V2Te3 (P-31c)

V2Te3 was derived from Cr2Te3 (P-31c) by replacing Cr by V.

Structure relaxed by PBEsol in the program VASP. Also run on that structure: r2SCAN (VASP). Relaxed separately: the machine-learned potential PET-OMat-S.

Computing times, on virtual CPUs of a shared Intel Xeon server
Method | k-points | One run
PBEsol (VASP) | 6×6×3 | 3.3 min on 16 CPUs
r2SCAN (VASP) | 6×6×3 | 21 min on 12 CPUs
PET-OMat-S | n/a | under 1 s on 1 CPU
One run is the wall time to compute the 20-atom cell from scratch, at fixed geometry with those k-points, plus any analysis of its bands, orbitals and charges, which differs between methods.

A machine-learned potential finds that this structure, once disturbed, distorts and gains at least 14 meV per atom. The density of states is a broadened average over interpolated bands, and can be 20% or more from the value at the Fermi level itself. Bulk V2Te3 was computed with parallel spins. At its relaxed geometry under PBEsol, one antiparallel start ends within 15 meV per magnetic atom, so the true order is left open.

data_V2Te3
_symmetry_space_group_name_H-M 'P-31c'
_symmetry_Int_Tables_number 163
_cell_length_a 6.674
_cell_length_b 6.674
_cell_length_c 11.902
_cell_angle_alpha 90
_cell_angle_beta 90
_cell_angle_gamma 120
loop_
_atom_site_label
_atom_site_fract_x
_atom_site_fract_y
_atom_site_fract_z
V1 0.3333 0.6667 0.25
V2 0 0 0
V3 0.3333 0.6667 0.0051
Te1 0.3365 0.0107 0.37

Formation energy (eV/atom): PBEsol gives −0.294, PET-OMat-S gives −0.310
Spin moment per atom (μB): PBEsol gives 0.68, r2SCAN gives 0.81
Volume per atom (Å³): PBEsol gives 22.96, PET-OMat-S gives 25.04
Density of states within 0.4 eV of E_F (states/eV per atom): PBEsol gives 0.96, r2SCAN gives 0.67

It has no band gap in PBEsol, and the states at the Fermi level are mainly V d.

At 0 K, PET-OMat-S finds it unstable, with imaginary vibration at the zone centre (down to 51i cm⁻¹).